Trigonal ScGaBN3 from first principles

This crystal was built from ScAlBN3 (P-3m1; itself made from AlN by substitution) by replacing Al by Ga.

VASP relaxed the cell in r2SCAN, with PBE PAW potentials (B, N, Sc_sv, Ga_d), a 520 eV cutoff, Gaussian smearing of 0.1 eV. A copy was also relaxed with PBEsol (VASP) and the machine-learned potential PET-OMat-S.

Computing times, on virtual CPUs of a shared server
Method | k-points | One run
r2SCAN (VASP) | 11×11×3 | 3.8 min on 2 CPUs
PBEsol (VASP) | 11×11×3 | 2.8 min on 1 CPU
LAK (VASP) | 11×11×3 | 6.8 min on 2 CPUs
PET-OMat-S | n/a | under 1 s on 1 CPU
One run is the wall time to compute the 12-atom cell from scratch, at fixed geometry with those k-points, plus any analysis of its bands, orbitals and charges, which differs between methods.

A machine-learned potential finds that this structure, once disturbed, distorts and gains at least 539 meV per atom. In r2SCAN, the valence edge lies off the points of symmetry and was only roughly located, which at times puts the hole mass 10% or more off.

The crystal is trigonal (P-3m1). Its primitive cell in fractional coordinates:
a, b, c = 3.485, 3.485, 12.276 Å; α, β, γ = 90°, 90°, 120°
B 0.6667 0.3333 0.764
B 0.3333 0.6667 0.236
N 0.3333 0.6667 0.7455
N 0.6667 0.3333 0.8947
N 0.3333 0.6667 0.1053
N 0.6667 0.3333 0.2545
N 0.3333 0.6667 0.4003
N 0.6667 0.3333 0.5997
Ga 0.3333 0.6667 0.5902
Ga 0.6667 0.3333 0.4098
Sc 0.3333 0.6667 0.9028
Sc 0.6667 0.3333 0.0972

Property | r2SCAN | PBEsol | PET-OMat-S
Band gap (eV) | 0.90 | 0.69 | n/a
Formation energy (eV/atom) | −0.367 | −0.369 | −0.265
Volume per atom (Å³) | 10.76 | 10.62 | 10.98
Harmonic-mean electron mass (m_e) | 0.915 | 0.952 | n/a
Harmonic-mean hole mass (m_e) | 1.09 | 1.02 | n/a

In r2SCAN the gap is nearly direct; the valence edge is mainly N p; the conduction edge is mainly Sc d and N p.

At 0 K, PET-OMat-S finds it unstable, with imaginary vibration at the zone centre (down to 344i cm⁻¹).